Relaxed structures: Au3VSe4

Biaxial strain was applied to Au3VSe4 in the (110) plane. Positive strain is tensile. Indices refer to the conventional cell of the ordered crystal (P-43m). The atoms and the rest of the lattice relaxed, so that the only stress is the imposed one.

Au3VSe4 (P-43m), relaxed in WC (GPAW):
{"group": "P-43m", "cell": {"a": 5.984}, "sites": [["Au", "3c", 0, 0.5, 0.5], ["Se", "4e", 0.2657, 0.2657, 0.2657], ["V", "1b", 0.5, 0.5, 0.5]]}

Au3VSe4 (P-43m), relaxed in r2SCAN+rVV10 (our DFT code):
{"group": "P-43m", "cell": {"a": 5.952}, "sites": [["Au", "3c", 0, 0.5, 0.5], ["Se", "4e", 0.2641, 0.2641, 0.2641], ["V", "1b", 0.5, 0.5, 0.5]]}

Au3VSe4 (P-43m), -0.75% biaxial strain in the (110) plane, relaxed in HSE06 (our DFT code):
{"group": "Cmm2", "cell": {"a": 8.501, "b": 8.622, "c": 6.011}, "sites": [["Au", "2b", 0, 0.5, 0.9987], ["Au", "4c", 0.25, 0.25, 0.5023], ["Se", "4d", 0.2304, 0.5, 0.728], ["Se", "4e", 0, 0.2735, 0.2707], ["V", "2b", 0, 0.5, 0.4994]]}

Au3VSe4 (P-43m), -0.75% biaxial strain in the (110) plane, relaxed in PBEsol (our DFT code):
{"group": "Cmm2", "cell": {"a": 8.345, "b": 8.467, "c": 5.901}, "sites": [["Au", "2b", 0, 0.5, 0.9986], ["Au", "4c", 0.25, 0.25, 0.5023], ["Se", "4d", 0.2379, 0.5, 0.7354], ["Se", "4e", 0, 0.2662, 0.2633], ["V", "2b", 0, 0.5, 0.4995]]}

Au3VSe4 (P-43m), -0.75% biaxial strain in the (110) plane, relaxed in r2SCAN (our DFT code):
{"group": "Cmm2", "cell": {"a": 8.44, "b": 8.566, "c": 5.968}, "sites": [["Au", "2b", 0, 0.5, 0.9985], ["Au", "4c", 0.25, 0.25, 0.5025], ["Se", "4d", 0.2353, 0.5, 0.7327], ["Se", "4e", 0, 0.2688, 0.2658], ["V", "2b", 0, 0.5, 0.4994]]}

Au3VSe4 (P-43m), -0.75% biaxial strain in the (110) plane, relaxed in WC (GPAW):
{"group": "Cmm2", "cell": {"a": 8.399, "b": 8.522, "c": 5.939}, "sites": [["Au", "2b", 0, 0.5, 0.9986], ["Au", "4c", 0.25, 0.25, 0.5024], ["Se", "4d", 0.2371, 0.5, 0.7346], ["Se", "4e", 0, 0.267, 0.2641], ["V", "2b", 0, 0.5, 0.4995]]}

Au3VSe4 (P-43m), -0.75% biaxial strain in the (110) plane, relaxed in r2SCAN+rVV10 (our DFT code):
{"group": "Cmm2", "cell": {"a": 8.354, "b": 8.479, "c": 5.907}, "sites": [["Au", "2b", 0, 0.5, 0.9985], ["Au", "4c", 0.25, 0.25, 0.5027], ["Se", "4d", 0.2387, 0.5, 0.736], ["Se", "4e", 0, 0.2655, 0.2624], ["V", "2b", 0, 0.5, 0.4993]]}

Au3VSe4 (P-43m), +0.75% biaxial strain in the (110) plane, relaxed in HSE06 (our DFT code):
{"group": "Cmm2", "cell": {"a": 8.508, "b": 8.629, "c": 6.102}, "sites": [["Au", "2b", 0, 0.5, 0.999], ["Au", "4c", 0.25, 0.25, 0.5022], ["Se", "4d", 0.2288, 0.5, 0.7262], ["Se", "4e", 0, 0.2747, 0.2725], ["V", "2b", 0, 0.5, 0.4993]]}

Au3VSe4 (P-43m), +0.75% biaxial strain in the (110) plane, relaxed in PBEsol (our DFT code):
{"group": "Cmm2", "cell": {"a": 8.35, "b": 8.471, "c": 5.99}, "sites": [["Au", "2b", 0, 0.5, 0.9986], ["Au", "4c", 0.25, 0.25, 0.5023], ["Se", "4d", 0.2363, 0.5, 0.7334], ["Se", "4e", 0, 0.2677, 0.2652], ["V", "2b", 0, 0.5, 0.4995]]}

Au3VSe4 (P-43m), +0.75% biaxial strain in the (110) plane, relaxed in r2SCAN (our DFT code):
{"group": "Cmm2", "cell": {"a": 8.445, "b": 8.567, "c": 6.058}, "sites": [["Au", "2b", 0, 0.5, 0.9986], ["Au", "4c", 0.25, 0.25, 0.5024], ["Se", "4d", 0.2338, 0.5, 0.7309], ["Se", "4e", 0, 0.2702, 0.2677], ["V", "2b", 0, 0.5, 0.4994]]}

Au3VSe4 (P-43m), +0.75% biaxial strain in the (110) plane, relaxed in WC (GPAW):
{"group": "Cmm2", "cell": {"a": 8.403, "b": 8.526, "c": 6.029}, "sites": [["Au", "2b", 0, 0.5, 0.9985], ["Au", "4c", 0.25, 0.25, 0.5023], ["Se", "4d", 0.2356, 0.5, 0.7327], ["Se", "4e", 0, 0.2685, 0.266], ["V", "2b", 0, 0.5, 0.4996]]}

Au3VSe4 (P-43m), +0.75% biaxial strain in the (110) plane, relaxed in r2SCAN+rVV10 (our DFT code):
{"group": "Cmm2", "cell": {"a": 8.354, "b": 8.48, "c": 5.996}, "sites": [["Au", "2b", 0, 0.5, 0.9985], ["Au", "4c", 0.25, 0.25, 0.5026], ["Se", "4d", 0.2373, 0.5, 0.7342], ["Se", "4e", 0, 0.267, 0.2643], ["V", "2b", 0, 0.5, 0.4993]]}

Au3VSe4 (P-43m), +1.5% biaxial strain in the (110) plane, relaxed in HSE06 (our DFT code):
{"group": "Cmm2", "cell": {"a": 8.454, "b": 8.693, "c": 6.147}, "sites": [["Au", "2b", 0, 0.5, 0.9972], ["Au", "4c", 0.25, 0.25, 0.5043], ["Se", "4d", 0.2303, 0.5, 0.7247], ["Se", "4e", 0, 0.2774, 0.2729], ["V", "2b", 0, 0.5, 0.4991]]}

Au3VSe4 (P-43m), +1.5% biaxial strain in the (110) plane, relaxed in PBEsol (our DFT code):
{"group": "Cmm2", "cell": {"a": 8.29, "b": 8.534, "c": 6.034}, "sites": [["Au", "2b", 0, 0.5, 0.9971], ["Au", "4c", 0.25, 0.25, 0.5044], ["Se", "4d", 0.2378, 0.5, 0.7319], ["Se", "4e", 0, 0.2705, 0.2655], ["V", "2b", 0, 0.5, 0.4992]]}

Au3VSe4 (P-43m), +1.5% biaxial strain in the (110) plane, relaxed in r2SCAN (our DFT code):
{"group": "Cmm2", "cell": {"a": 8.386, "b": 8.631, "c": 6.103}, "sites": [["Au", "2b", 0, 0.5, 0.997], ["Au", "4c", 0.25, 0.25, 0.5046], ["Se", "4d", 0.2352, 0.5, 0.7293], ["Se", "4e", 0, 0.2729, 0.268], ["V", "2b", 0, 0.5, 0.499]]}

Au3VSe4 (P-43m), +1.5% biaxial strain in the (110) plane, relaxed in WC (GPAW):
{"group": "Cmm2", "cell": {"a": 8.343, "b": 8.589, "c": 6.074}, "sites": [["Au", "2b", 0, 0.5, 0.997], ["Au", "4c", 0.25, 0.25, 0.5045], ["Se", "4d", 0.237, 0.5, 0.7311], ["Se", "4e", 0, 0.2713, 0.2663], ["V", "2b", 0, 0.5, 0.4992]]}

Au3VSe4 (P-43m), +1.5% biaxial strain in the (110) plane, relaxed in r2SCAN+rVV10 (our DFT code):
{"group": "Cmm2", "cell": {"a": 8.293, "b": 8.543, "c": 6.041}, "sites": [["Au", "2b", 0, 0.5, 0.997], ["Au", "4c", 0.25, 0.25, 0.5051], ["Se", "4d", 0.2387, 0.5, 0.7325], ["Se", "4e", 0, 0.2697, 0.2645], ["V", "2b", 0, 0.5, 0.4986]]}

Au3VSe4 (P-43m), +1.5% biaxial strain in the (110) plane, other dimensions held, relaxed in HSE06 (our DFT code):
{"group": "Cmm2", "cell": {"a": 8.565, "b": 8.693, "c": 6.147}, "sites": [["Au", "2b", 0, 0.5, 0.9986], ["Au", "4c", 0.25, 0.25, 0.5022], ["Se", "4d", 0.2271, 0.5, 0.7243], ["Se", "4e", 0, 0.2768, 0.2745], ["V", "2b", 0, 0.5, 0.4995]]}

Au3VSe4 (P-43m), +1.5% biaxial strain in the (110) plane, other dimensions held, relaxed in PBEsol (our DFT code):
{"group": "Cmm2", "cell": {"a": 8.408, "b": 8.534, "c": 6.034}, "sites": [["Au", "2b", 0, 0.5, 0.9987], ["Au", "4c", 0.25, 0.25, 0.5022], ["Se", "4d", 0.2342, 0.5, 0.7312], ["Se", "4e", 0, 0.2698, 0.2674], ["V", "2b", 0, 0.5, 0.4996]]}

Au3VSe4 (P-43m), +1.5% biaxial strain in the (110) plane, other dimensions held, relaxed in r2SCAN (our DFT code):
{"group": "Cmm2", "cell": {"a": 8.503, "b": 8.631, "c": 6.103}, "sites": [["Au", "2b", 0, 0.5, 0.9984], ["Au", "4c", 0.25, 0.25, 0.5024], ["Se", "4d", 0.2318, 0.5, 0.7288], ["Se", "4e", 0, 0.2724, 0.2698], ["V", "2b", 0, 0.5, 0.4995]]}

Au3VSe4 (P-43m), +1.5% biaxial strain in the (110) plane, other dimensions held, relaxed in WC (GPAW):
{"group": "Cmm2", "cell": {"a": 8.463, "b": 8.589, "c": 6.074}, "sites": [["Au", "2b", 0, 0.5, 0.9985], ["Au", "4c", 0.25, 0.25, 0.5022], ["Se", "4d", 0.2335, 0.5, 0.7305], ["Se", "4e", 0, 0.2707, 0.2682], ["V", "2b", 0, 0.5, 0.4996]]}

Au3VSe4 (P-43m), +1.5% biaxial strain in the (110) plane, other dimensions held, relaxed in r2SCAN+rVV10 (our DFT code):
{"group": "Cmm2", "cell": {"a": 8.417, "b": 8.543, "c": 6.041}, "sites": [["Au", "2b", 0, 0.5, 0.9985], ["Au", "4c", 0.25, 0.25, 0.5025], ["Se", "4d", 0.235, 0.5, 0.7319], ["Se", "4e", 0, 0.2692, 0.2666], ["V", "2b", 0, 0.5, 0.4994]]}
